Relaxed structures: CaPb2Te3

In CaPb2Te3, every Pb atom was replaced by Ge or Sn. Each began in the structure of CaPb2Te3, and the atoms and the lattice relaxed within its symmetry.

CaPb2Te3 (Immm), relaxed in PBEsol (VASP):
{"group": "Immm", "cell": {"a": 4.527, "b": 6.402, "c": 13.621}, "sites": [["Ca", "2a", 0, 0, 0], ["Pb", "4i", 0, 0, 0.3327], ["Te", "2d", 0, 0.5, 0], ["Te", "4j", 0, 0.5, 0.3369]]}

CaPb2Te3 (Immm), relaxed in LDA (GPAW):
{"group": "Immm", "cell": {"a": 4.472, "b": 6.324, "c": 13.461}, "sites": [["Ca", "2a", 0, 0, 0], ["Pb", "4i", 0, 0, 0.3328], ["Te", "2d", 0, 0.5, 0], ["Te", "4j", 0, 0.5, 0.3371]]}

CaGe2Te3 (Immm), unstable to distortion according to a learned potential, relaxed in PBEsol (VASP):
{"group": "Immm", "cell": {"a": 4.268, "b": 6.031, "c": 12.97}, "sites": [["Ca", "2a", 0, 0, 0], ["Ge", "4i", 0, 0, 0.3351], ["Te", "2d", 0, 0.5, 0], ["Te", "4j", 0, 0.5, 0.3224]]}

CaGe2Te3 (Immm), unstable to distortion according to a learned potential, relaxed in LDA (GPAW):
{"group": "Immm", "cell": {"a": 4.22, "b": 5.967, "c": 12.833}, "sites": [["Ca", "2a", 0, 0, 0], ["Ge", "4i", 0, 0, 0.3351], ["Te", "2d", 0, 0.5, 0], ["Te", "4j", 0, 0.5, 0.3229]]}

CaSn2Te3 (Immm), relaxed in PBEsol (VASP):
{"group": "Immm", "cell": {"a": 4.46, "b": 6.293, "c": 13.45}, "sites": [["Ca", "2a", 0, 0, 0], ["Sn", "4i", 0, 0, 0.3341], ["Te", "2d", 0, 0.5, 0], ["Te", "4j", 0, 0.5, 0.3327]]}

CaSn2Te3 (Immm), relaxed in LDA (GPAW):
{"group": "Immm", "cell": {"a": 4.409, "b": 6.222, "c": 13.301}, "sites": [["Ca", "2a", 0, 0, 0], ["Sn", "4i", 0, 0, 0.3341], ["Te", "2d", 0, 0.5, 0], ["Te", "4j", 0, 0.5, 0.333]]}

CaSn2Te3 (Immm), held on the lattice of CaPb2Te3, relaxed in PBEsol (VASP):
{"group": "Immm", "cell": {"a": 4.527, "b": 6.402, "c": 13.622}, "sites": [["Ca", "2a", 0, 0, 0], ["Sn", "4i", 0, 0, 0.3341], ["Te", "2d", 0, 0.5, 0], ["Te", "4j", 0, 0.5, 0.3325]]}

CaSn2Te3 (Immm), held on the lattice of CaPb2Te3, relaxed in LDA (GPAW):
{"group": "Immm", "cell": {"a": 4.472, "b": 6.325, "c": 13.461}, "sites": [["Ca", "2a", 0, 0, 0], ["Sn", "4i", 0, 0, 0.3341], ["Te", "2d", 0, 0.5, 0], ["Te", "4j", 0, 0.5, 0.3328]]}

CaSn2Te3 (Immm), held on the lattice of CaPb2Te3, relaxed in r2SCAN (VASP):
{"group": "Immm", "cell": {"a": 4.59, "b": 6.492, "c": 13.812}, "sites": [["Ca", "2a", 0, 0, 0], ["Sn", "4i", 0, 0, 0.334], ["Te", "2d", 0, 0.5, 0], ["Te", "4j", 0, 0.5, 0.3329]]}
